Monoclinic Ti2SnS4Te2 from first principles

Ti2SnS4Te2 was modelled from Hf3S4Te2 (C2/m; itself made from HfS2 by substitution) by replacing Hf by Ti, then replacing 33.3% of the Ti by Sn in an ordered pattern.

The geometry is from rVV10 (our DFT code, 420 eV cutoff) under symmetry constraints. Values from the hybrid HSE06+D3(BJ) (our DFT code) and r2SCAN+D3(BJ) (our DFT code) follow a separate relaxation.

Computing times, on virtual CPUs of a shared AMD EPYC server
Method | k-points | One run
rVV10 (our DFT code) | 8×8×4 | 98 s on 1 CPU
r2SCAN+D3(BJ) (our DFT code) | 8×8×4 | 86 s on 1 CPU
HSE06+D3(BJ) (our DFT code) | 8×8×4 | 92 s on 8 CPUs
M06-SX (VASP) | 8×8×4 | not given
One run is the wall time to compute the 9-atom cell from scratch, at fixed geometry with those k-points, plus any analysis of its bands, orbitals and charges, which differs between methods. M06-SX (VASP) takes its exact exchange from every second k-point along each axis.

The formation energy's elemental references include the S8 molecule. HSE06+D3(BJ) (our DFT code): In tests on layered crystals, this functional made a layer's own lattice about 1% too small, and put the layers about 3% too close. HSE06+D3(BJ) tends to make a metal's bands too wide and its moments too large, so a GGA is often nearer to measurement. The density of states is a broadened average over interpolated bands, and can be 20% or more from the value at the Fermi level itself. The geometry comes from the rVV10 functional, which tends to make lattice constants too large, by up to about 3%.

The crystal is monoclinic (Cm). Its primitive cell in POSCAR format:
Ti2SnS4Te2
1.0
0 -3.6362 0
-7.3494 1.8181 -0.0186
2.6264 0 -8.4257
S Te Sn Ti
4 2 1 2
Direct
0.4555 0.9109 0.7024
0.2159 0.4319 0.6481
0.8084 0.6167 0.3825
0.5353 0.0705 0.2887
0.1377 0.2754 0.9941
0.8532 0.7064 0.9992
0.1668 0.3336 0.3418
0.8368 0.6736 0.6566
0.4905 0.981 0.9866

At 0 K, rVV10 finds no imaginary vibration at the zone centre. Its rVV10 energy of mixing from Ti3S4Te2 and Sn3S4Te2 in the C2/m structure is +46 meV/atom.

Property | Method and value
Formation energy (eV/atom) | rVV10 gives −0.834, HSE06+D3(BJ) gives −0.955, r2SCAN+D3(BJ) gives −0.964
Volume per atom (Å³) | rVV10 gives 25.04, HSE06+D3(BJ) gives 22.48, r2SCAN+D3(BJ) gives 24.46
Bulk modulus (GPa) | rVV10 gives 30, r2SCAN+D3(BJ) gives 28
Density of states within 0.4 eV of E_F (states/eV per atom) | rVV10 gives 0.34, HSE06+D3(BJ) gives 0.18, r2SCAN+D3(BJ) gives 0.26

It has no band gap in rVV10. It has none in HSE06+D3(BJ) or M06-SX either.